Relaxed structures from a DFT study of interstitial B in SnO (P4/nmm)

They can include metastable forms and reference structures, such as a clean host or a free molecule. Learned potentials proposed many of the starting structures, and made any amorphous part.

A periodic cell (BO24Sn24, charge +2, net moment 1 μB), relaxed in DD-RSH-CAM:
49
Lattice="7.5891 -3.7946 4.7668 3.7946 7.5891 -4.7668 -3.7946 7.5891 4.7668" pbc="T T T"
Sn 2.869 3.03 -1.381
Sn 2.842 6.751 -1.127
Sn 2.84 10.33 -1.104
Sn 6.625 6.728 -0.987
O 1.08 2.864 -0.145
O 4.617 2.916 -0.09
O 2.856 4.868 -0.129
O 8.529 2.923 0.01
O 8.545 6.585 0.027
O 0.896 6.658 -0.035
O 4.739 6.73 0.042
O 0.906 10.426 -0.022
O 2.907 12.198 -0.043
O 6.564 4.756 0.115
O 2.787 8.536 0.111
O 4.794 10.306 0.072
O 6.674 8.465 0.449
Sn 1.219 0.981 0.745
Sn 4.532 1.005 0.759
Sn 1.02 4.755 1.067
Sn 4.656 4.776 1.117
Sn 0.878 8.543 1.122
Sn 1.011 12.32 1.118
Sn 8.491 4.745 1.202
Sn 4.68 8.494 1.314
B 2.873 1.077 2.342
Sn -0.894 6.464 3.459
Sn 2.832 6.637 3.649
Sn 6.644 -0.957 3.669
Sn 6.608 2.796 3.667
Sn 6.602 6.674 3.67
Sn 6.645 10.433 3.695
Sn 2.834 10.53 3.664
Sn 2.871 2.636 3.961
O -0.905 8.539 4.175
O 2.858 4.612 4.678
O 6.544 4.735 4.71
O -2.679 6.635 4.717
O 6.698 0.872 4.804
O 0.9 6.626 4.78
O 4.657 6.713 4.807
O 2.67 8.623 4.837
O 6.653 8.598 4.822
O 6.847 -2.835 4.878
O 4.743 2.726 4.869
Sn 0.919 4.692 5.901
Sn 4.733 4.748 5.872
Sn 4.718 8.588 5.922
Sn 4.841 0.841 6.055
